Relaxed structures: HfZrW4

One point defect at a time was put into HfZrW4: Hf vacancy; W-on-Hf antisite; W vacancy. The perfect cell has 24 atoms. Its lattice was held, and the atoms relaxed.

A neutral Hf vacancy in HfZrW4 (F-43m), 24-atom cell, relaxed in PBE (VASP):
{"group": "P-43m", "cell": {"a": 7.638}, "sites": [["Hf", "3c", 0, 0.5, 0.5], ["W", "4e", 0.3749, 0.3749, 0.6251], ["W", "12i", 0.1255, 0.1255, 0.6249], ["Zr", "4e", 0.2484, 0.2484, 0.2484]]}

A neutral W-on-Hf antisite in HfZrW4 (F-43m), 24-atom cell, relaxed in PBE (VASP):
{"group": "P-43m", "cell": {"a": 7.638}, "sites": [["Hf", "3c", 0, 0.5, 0.5], ["W", "1a", 0, 0, 0], ["W", "4e", 0.3742, 0.3742, 0.6258], ["W", "12i", 0.124, 0.124, 0.6264], ["Zr", "4e", 0.2495, 0.2495, 0.2495]]}
